CsGeBiCl6 (P312)

This crystal was built from CsGeBiBr6 (P312) by replacing Br by Cl.

PBEsol: plane-wave DFT (our DFT code), gave the structure
HSE06: hybrid DFT (our DFT code), relaxed for itself
PET-OMAD-S: machine-learned potential, relaxed for itself

Computing times, on virtual CPUs of a shared AMD EPYC server
Method | k-points | One run
PBEsol (our DFT code) | 4×4×3 | 25 s on 1 CPU
r2SCAN (our DFT code) | 4×4×3 | 24 s on 1 CPU
mBEEF (VASP) | 4×4×3 | not given
HSE06 (our DFT code) | 3×3×2 | 64 s on 1 CPU
HISS (our DFT code) | 3×3×2 | 81 s on 1 CPU
PET-OMAD-S | n/a | under 1 s on 1 CPU
One run is the wall time to compute the 9-atom cell from scratch, at fixed geometry with those k-points, plus any analysis of its bands, orbitals and charges, which differs between methods. Semilocal runs correct the energies, forces and stresses of HSE06 (our DFT code) and HISS (our DFT code) for a coarse k-mesh, and a single run's time leaves them out.

Spin-orbit coupling is left out of the properties listed below, though the crystal holds Bi. The HSE06 k-mesh is coarse, which can put its gap about 0.05 eV off.

Property | PBEsol | HSE06 | PET-OMAD-S
Band gap (eV) | 2.99 | 4.01 | n/a
Formation energy (eV/atom) | −1.235 | −1.230 | −1.217
Volume per atom (Å³) | 35.57 | 37.28 | 35.48
Bulk modulus (GPa) | 13 | 12 | 12
Harmonic-mean electron mass (m_e) | 0.802 | 0.820 | n/a
Long-wavelength refractive index | 1.81 | n/a | n/a

In PBEsol the gap is nearly direct; the valence edge is mainly Cl p and Ge s; the conduction edge is mainly Bi p and Ge p.

At 0 K, PBEsol finds a vibration that is very soft or unstable.

The crystal is trigonal (P312). Its primitive cell in JSON:
{"lattice_angstrom": [[6.9602, 0.0, 0.0], [-3.4801, 6.0277, 0.0], [0.0, 0.0, 7.631]], "species": ["Ge", "Cl", "Cl", "Cl", "Cl", "Cl", "Cl", "Cs", "Bi"], "fractional": [[0.6667, 0.3333, 0.5], [0.3785, 0.0058, 0.7047], [0.9942, 0.3728, 0.7047], [0.6272, 0.6215, 0.7047], [0.9942, 0.6215, 0.2953], [0.6272, 0.0058, 0.2953], [0.3785, 0.3728, 0.2953], [0.0, 0.0, 0.0], [0.3333, 0.6667, 0.5]]}

Cs has 6 Cl at 3.45 Å; Ge has 6 Cl at 2.66 Å; Bi has 6 Cl at 2.71 Å.